Relaxed structures: Ga2SnTe

The amount of Cd in Ga2SnTe was varied, by putting it in place of one Ga atom in cells of 32, 16 and 8 atoms. In each cell the atoms and the lattice relaxed.

Ga2SnTe (I-42d), relaxed in r2SCAN-L (VASP):
{"group": "I-42d", "cell": {"a": 6.221, "c": 12.528}, "sites": [["Ga", "8d", 0.232, 0.75, 0.125], ["Sn", "4a", 0, 0, 0], ["Te", "4b", 0, 0, 0.5]]}

Cd substituting for Ga in Ga2SnTe (I-42d), 6.25% Cd, relaxed in r2SCAN (our DFT code):
32
Lattice="-6.1829 -6.2183 0.0168 -6.1829 6.2183 0.0168 6.2166 0 -12.6002" pbc="T T T"
Te 3.128 -3.078 -12.577
Sn -6.15 -0.014 -12.527
Ga -1.372 -4.641 -10.99
Ga -4.697 -1.611 -11.027
Ga 1.461 -1.496 -11.038
Ga -1.371 1.552 -11.036
Te -2.989 -0.089 -9.552
Sn 0.048 -3.033 -9.462
Te 3.134 0.026 -9.441
Sn 0.029 3.104 -9.438
Ga -1.519 -1.684 -7.854
Cd -4.616 1.523 -7.852
Ga 1.567 1.665 -7.869
Ga -1.53 4.534 -7.867
Sn -3.079 -3.115 -6.283
Te -0.001 0.026 -6.297
Sn -3.098 3.186 -6.259
Te -6.243 -0.089 -6.152
Ga -4.535 -1.611 -4.677
Ga -7.861 1.552 -4.668
Ga -1.677 1.577 -4.73
Ga -4.51 4.723 -4.683
Sn -3.083 -0.014 -3.177
Te -6.185 -3.135 -3.083
Sn -9.289 0.046 -3.06
Te -6.178 3.14 -3.144
Ga -7.724 -1.44 -1.552
Ga -1.542 -1.414 -1.569
Ga -4.62 1.45 -1.634
Ga -4.646 -4.768 -1.487
Sn -6.159 0.046 -0.044
Te -3.081 3.083 -0.038

Cd substituting for Ga in Ga2SnTe (I-42d), 6.25% Cd, relaxed in PBEsol (our DFT code):
32
Lattice="-6.1633 -6.1873 0.0095 -6.1633 6.1873 0.0095 6.1821 0 -12.5208" pbc="T T T"
Te 3.103 -3.064 -12.5
Sn 0.01 6.174 -12.465
Ga -4.685 -1.597 -10.969
Ga 1.448 -1.492 -10.968
Ga -1.385 1.554 -10.975
Ga -1.398 -4.604 -10.926
Te -2.986 -0.082 -9.498
Sn 0.047 -3.036 -9.395
Te 3.114 0.022 -9.384
Sn 0.023 3.09 -9.379
Ga -1.523 -1.666 -7.814
Cd -4.611 1.49 -7.813
Ga 1.553 1.641 -7.822
Ga -1.535 4.521 -7.82
Sn -3.081 -3.097 -6.255
Te -0.008 0.022 -6.26
Sn -3.105 3.152 -6.24
Te -6.235 -0.082 -6.127
Ga -4.537 -1.597 -4.657
Ga -7.836 1.554 -4.65
Ga -1.66 1.583 -4.708
Ga -4.506 4.696 -4.666
Sn -3.068 -0.013 -3.169
Te -6.164 -3.12 -3.07
Sn -9.265 0.044 -3.055
Te -6.161 3.124 -3.134
Ga -7.702 -1.439 -1.552
Ga -1.538 -1.415 -1.562
Ga -4.605 1.45 -1.635
Ga -4.635 -4.737 -1.479
Sn -6.138 0.044 -0.05
Te -3.076 3.068 -0.044

Cd substituting for Ga in Ga2SnTe (I-42d), 6.25% Cd, relaxed in HSE06 (our DFT code):
32
Lattice="-6.1848 -6.2452 0.0264 -6.1848 6.2452 0.0264 6.2381 0 -12.6314" pbc="T T T"
Te 3.145 -3.09 -12.611
Sn -6.124 -0.015 -12.54
Ga 1.491 -1.492 -11.06
Ga -1.363 1.556 -11.057
Ga -1.328 -4.661 -10.994
Ga -4.678 -1.631 -11.046
Te -2.973 -0.104 -9.57
Sn 0.092 -3.029 -9.463
Te 3.159 0.04 -9.462
Sn 0.035 3.119 -9.458
Ga -1.496 -1.688 -7.86
Cd -4.605 1.478 -7.858
Ga 1.579 1.678 -7.885
Ga -1.529 4.558 -7.883
Sn -3.061 -3.127 -6.285
Te 0 0.04 -6.307
Sn -3.118 3.217 -6.28
Te -6.238 -0.104 -6.147
Ga -4.533 -1.631 -4.671
Ga -7.848 1.556 -4.659
Ga -1.698 1.585 -4.749
Ga -4.516 4.753 -4.683
Sn -3.087 -0.015 -3.177
Te -6.2 -3.149 -3.085
Sn -9.289 0.048 -3.052
Te -6.171 3.155 -3.132
Ga -1.54 -1.42 -1.569
Ga -4.613 1.46 -1.62
Ga -4.651 -4.786 -1.492
Ga -7.724 -1.444 -1.543
Sn -6.16 0.048 -0.033
Te -3.064 3.096 -0.027

Cd substituting for Ga in Ga2SnTe (I-42d), 12.5% Cd, relaxed in r2SCAN (our DFT code):
16
Lattice="3.1506 3.1385 -6.3225 3.0542 3.153 6.2819 6.1568 -6.2446 -0.0557" pbc="T T T"
Ga 7.915 -1.464 -4.753
Ga 4.528 1.554 -4.813
Te 6.227 -3.075 -3.217
Ga 4.665 -1.417 -1.634
Ga 1.548 1.436 -1.579
Ga 7.751 1.496 -1.609
Cd 4.673 4.667 -1.577
Sn 6.194 0.051 -0.069
Sn 6.122 -6.16 -0.046
Te 3.017 3.059 0.079
Ga 7.598 -1.508 1.528
Ga 4.737 1.538 1.557
Te 3.112 -0.087 3.032
Sn 6.165 -2.993 3.125
Sn 6.146 3.165 3.083
Te 6.133 0.065 6.218

Cd substituting for Ga in Ga2SnTe (I-42d), 12.5% Cd, relaxed in PBEsol (our DFT code):
16
Lattice="3.1398 3.1243 -6.2877 3.0299 3.14 6.2411 6.1184 -6.214 -0.0629" pbc="T T T"
Ga 4.504 1.553 -4.802
Ga 7.873 -1.444 -4.726
Te 6.199 -3.052 -3.21
Ga 4.641 -1.42 -1.631
Ga 1.535 1.435 -1.574
Ga 7.713 1.498 -1.603
Cd 4.651 4.607 -1.569
Sn 6.059 -6.129 -0.069
Te 3.063 -3.065 -0.067
Sn 6.155 0.055 -0.074
Te 9.114 -3.167 0.01
Ga 7.559 -1.495 1.516
Ga 4.699 1.533 1.546
Te 3.087 -0.088 3.009
Sn 6.147 -2.982 3.119
Sn 6.109 3.159 3.056

Cd substituting for Ga in Ga2SnTe (I-42d), 12.5% Cd, relaxed in HSE06 (our DFT code):
16
Lattice="3.1694 3.1641 -6.3286 3.0257 3.1579 6.2543 6.1767 -6.3038 -0.0682" pbc="T T T"
Ga 7.948 -1.481 -4.755
Ga 4.527 1.556 -4.847
Te 6.253 -3.089 -3.224
Ga 4.671 -1.428 -1.648
Ga 1.545 1.454 -1.606
Ga 7.767 1.49 -1.646
Cd 4.654 4.633 -1.6
Sn 6.127 -6.192 -0.073
Te 3.095 -3.105 -0.058
Sn 6.209 0.043 -0.094
Te 3.009 3.059 0.08
Ga 7.605 -1.531 1.496
Ga 4.729 1.515 1.532
Te 3.103 -0.105 3.015
Sn 6.124 3.171 3.042
Sn 6.211 -3.022 3.134

Cd substituting for Ga in Ga2SnTe (I-42d), 25% Cd, relaxed in r2SCAN (our DFT code):
8
Lattice="6.129 0 -0.168 0 6.4755 0 -3.232 3.2378 6.3344" pbc="T T T"
Te 2.981 3.186 0.024
Ga 1.314 4.868 1.448
Ga 4.731 1.63 1.509
Te 3.064 6.424 2.933
Sn -0.035 3.386 3.171
Cd 1.407 7.992 4.646
Ga -1.658 4.743 4.73
Sn 2.848 3.386 6.12

Cd substituting for Ga in Ga2SnTe (I-42d), 25% Cd, relaxed in PBEsol (our DFT code):
8
Lattice="6.0631 0 -0.2012 0 6.4695 0 -3.2329 3.2348 6.285" pbc="T T T"
Te 2.942 3.19 0.016
Ga 1.275 4.88 1.401
Ga 4.688 1.645 1.49
Te 3.02 6.425 2.875
Sn -0.002 3.395 3.17
Cd 1.365 7.917 4.588
Ga -1.667 4.734 4.689
Sn 2.731 3.395 6.006

Cd substituting for Ga in Ga2SnTe (I-42d), 25% Cd, relaxed in r2SCAN-L (VASP):
8
Lattice="6.1527 0 -0.1659 0 6.5014 0 -3.2415 3.2507 6.3649" pbc="T T T"
Te 2.986 3.196 0.027
Ga 4.744 1.643 1.521
Ga 1.326 4.893 1.454
Te 3.084 6.446 2.948
Sn -0.029 3.403 3.183
Cd 1.414 8.019 4.67
Ga -1.662 4.756 4.753
Sn 2.858 3.403 6.157

Cd substituting for Ga in Ga2SnTe (I-42d), 25% Cd, relaxed in HSE06 (our DFT code):
8
Lattice="6.1322 0 -0.1797 0 6.4889 0 -3.2453 3.2444 6.3542" pbc="T T T"
Te 2.981 3.195 0.022
Ga 1.309 4.881 1.444
Ga 4.733 1.637 1.508
Te 3.062 6.44 2.931
Sn -0.028 3.401 3.188
Ga -1.667 4.755 4.743
Cd 1.399 7.98 4.653
Sn 2.825 3.401 6.118
